Relaxed structures: Ni3Fe

Films of Ni3Fe with (11-20) faces were cut to different thicknesses. Each has the bulk's composition, and bare surfaces. Indices refer to the conventional cell of the ordered crystal (R-3m). On the cubic axes of the simpler crystal in which Fe and Ni aren't told apart, (11-20) is of the type {110}. The in-plane lattice was held at the bulk's, and all atoms relaxed.

Ni3Fe (R-3m), spin-polarized, relaxed in PBEsol:
{"group": "R-3m", "cell": {"a": 2.461, "c": 24.189}, "sites": [["Fe", "3a", 0, 0, 0], ["Ni", "3b", 0, 0, 0.5], ["Ni", "6c", 0, 0, 0.2501]]}

Ni3Fe (R-3m), spin-polarized, relaxed in r2SCAN:
{"group": "R-3m", "cell": {"a": 2.482, "c": 24.407}, "sites": [["Fe", "3a", 0, 0, 0], ["Ni", "3b", 0, 0, 0.5], ["Ni", "6c", 0, 0, 0.2495]]}

The (11-20) surface of Ni3Fe (R-3m), 3.7 Å film, spin-polarized, relaxed in PBEsol:
12
Lattice="8.1874 0 0 -0.7398 4.1981 0 0 0 15.4612" pbc="T T F"
Ni 4.094 0 6.593
Ni 1.865 1.031 6.592
Fe -0.37 2.099 6.552
Ni 5.582 3.167 6.592
Fe 0 0 7.731
Ni 5.95 1.085 7.731
Ni 3.724 2.099 7.731
Ni 1.497 3.113 7.731
Ni 4.094 0 8.868
Ni 1.865 1.031 8.869
Fe -0.37 2.099 8.909
Ni 5.582 3.167 8.869

The (11-20) surface of Ni3Fe (R-3m), 3.7 Å film, spin-polarized, relaxed in r2SCAN:
12
Lattice="8.2623 0.0008 0 -0.7462 4.2342 0 0 0 15.4612" pbc="T T F"
Fe -0.373 2.117 6.544
Ni 4.131 0 6.6
Ni 1.883 1.02 6.596
Ni 5.634 3.215 6.596
Fe 0 0 7.731
Ni 5.977 1.131 7.731
Ni 3.758 2.117 7.731
Ni 1.539 3.104 7.731
Ni 4.131 0 8.861
Ni 1.883 1.02 8.865
Fe -0.373 2.117 8.917
Ni 5.634 3.215 8.865

The (11-20) surface of Ni3Fe (R-3m), 4.9 Å film, spin-polarized, relaxed in PBEsol:
16
Lattice="8.1874 0 0 -0.7398 4.1981 0 0 0 16.6917" pbc="T T F"
Fe -0.37 2.099 6.534
Ni 4.094 0 6.61
Ni 1.851 1.045 6.63
Ni 5.597 3.153 6.63
Fe 0 0 7.698
Ni 5.955 1.067 7.667
Ni 3.724 2.099 7.697
Ni 1.492 3.131 7.667
Ni 4.094 0 8.995
Ni 1.862 1.032 9.025
Fe -0.37 2.099 8.994
Ni 5.585 3.166 9.025
Ni 5.967 1.054 10.062
Ni 3.724 2.099 10.082
Ni 1.481 3.144 10.062
Fe 0 0 10.158

The (11-20) surface of Ni3Fe (R-3m), 4.9 Å film, spin-polarized, relaxed in r2SCAN:
16
Lattice="8.2623 0.0008 0 -0.7462 4.2342 0 0 0 16.6917" pbc="T T F"
Fe -0.373 2.117 6.48
Ni 4.131 0 6.579
Ni 1.87 1.065 6.645
Ni 5.646 3.169 6.645
Ni 6.001 1.07 7.645
Ni 1.516 3.165 7.645
Fe 0 0 7.698
Ni 3.758 2.117 7.735
Ni 4.131 0 8.957
Ni 1.889 1.048 9.047
Fe -0.373 2.117 8.994
Ni 5.627 3.187 9.047
Ni 6.02 1.052 10.047
Ni 1.497 3.183 10.047
Ni 3.758 2.117 10.113
Fe 0 0 10.212

The (11-20) surface of Ni3Fe (R-3m), 6.2 Å film, spin-polarized, relaxed in PBEsol:
20
Lattice="8.1874 0 0 -0.7398 4.1981 0 0 0 17.9223" pbc="T T F"
Fe -0.37 2.099 6.508
Ni 4.094 0 6.615
Ni 1.867 1.037 6.611
Ni 5.58 3.161 6.611
Fe 0 0 7.665
Ni 5.963 1.078 7.683
Ni 3.724 2.099 7.707
Ni 1.485 3.12 7.683
Ni 4.094 0 8.961
Ni 1.858 1.028 8.961
Fe -0.37 2.099 8.961
Ni 5.59 3.17 8.961
Ni 5.963 1.078 10.239
Ni 3.724 2.099 10.215
Ni 1.485 3.12 10.239
Fe 0 0 10.257
Ni 4.094 0 11.307
Ni 1.867 1.037 11.311
Ni 5.58 3.161 11.311
Fe -0.37 2.099 11.415

The (11-20) surface of Ni3Fe (R-3m), 6.2 Å film, spin-polarized, relaxed in r2SCAN:
20
Lattice="8.2623 0.0008 0 -0.7462 4.2342 0 0 0 17.9223" pbc="T T F"
Fe -0.373 2.117 6.444
Ni 4.131 0 6.589
Ni 1.898 1.048 6.608
Ni 5.618 3.187 6.608
Fe 0 0 7.639
Ni 6.02 1.097 7.669
Ni 3.758 2.117 7.698
Ni 1.496 3.138 7.669
Ni 4.131 0 8.961
Ni 1.878 1.041 8.961
Fe -0.373 2.117 8.961
Ni 5.638 3.193 8.961
Ni 3.758 2.117 10.224
Fe 0 0 10.283
Ni 6.02 1.097 10.254
Ni 1.496 3.138 10.254
Ni 4.131 0 11.333
Ni 1.898 1.048 11.314
Ni 5.618 3.187 11.314
Fe -0.373 2.117 11.478

The (11-20) surface of Ni3Fe (R-3m), 7.4 Å film, spin-polarized, relaxed in PBEsol:
24
Lattice="8.1874 0 0 -0.7398 4.1981 0 0 0 19.1529" pbc="T T F"
Fe -0.37 2.099 6.516
Ni 4.094 0 6.614
Ni 1.867 1.04 6.625
Ni 5.581 3.158 6.625
Fe 0 0 7.674
Ni 5.955 1.077 7.698
Ni 3.724 2.099 7.733
Ni 1.492 3.121 7.698
Fe -0.37 2.099 8.934
Ni 4.094 0 8.961
Ni 1.853 1.03 8.982
Ni 5.594 3.168 8.982
Fe 0 0 10.219
Ni 5.964 1.069 10.171
Ni 3.724 2.099 10.192
Ni 1.484 3.129 10.171
Ni 4.094 0 11.42
Ni 1.862 1.022 11.454
Fe -0.37 2.099 11.479
Ni 5.585 3.176 11.454
Ni 5.95 1.059 12.528
Ni 3.724 2.099 12.539
Ni 1.497 3.139 12.528
Fe 0 0 12.637

The (11-20) surface of Ni3Fe (R-3m), 7.4 Å film, spin-polarized, relaxed in r2SCAN:
24
Lattice="8.2623 0.0008 0 -0.7462 4.2342 0 0 0 19.1529" pbc="T T F"
Fe -0.373 2.117 6.446
Ni 4.131 0 6.607
Ni 1.895 1.052 6.615
Ni 5.621 3.183 6.615
Fe 0 0 7.628
Ni 5.997 1.101 7.689
Ni 3.758 2.117 7.72
Ni 1.519 3.134 7.689
Ni 4.131 0 8.948
Fe -0.373 2.117 8.916
Ni 1.877 1.033 8.967
Ni 5.639 3.202 8.967
Fe 0 0 10.237
Ni 6.012 1.085 10.186
Ni 3.758 2.117 10.205
Ni 1.504 3.15 10.186
Ni 4.131 0 11.433
Ni 1.892 1.017 11.464
Fe -0.373 2.117 11.525
Ni 5.624 3.218 11.464
Ni 5.994 1.066 12.538
Ni 3.758 2.117 12.546
Ni 1.522 3.169 12.538
Fe 0 0 12.707
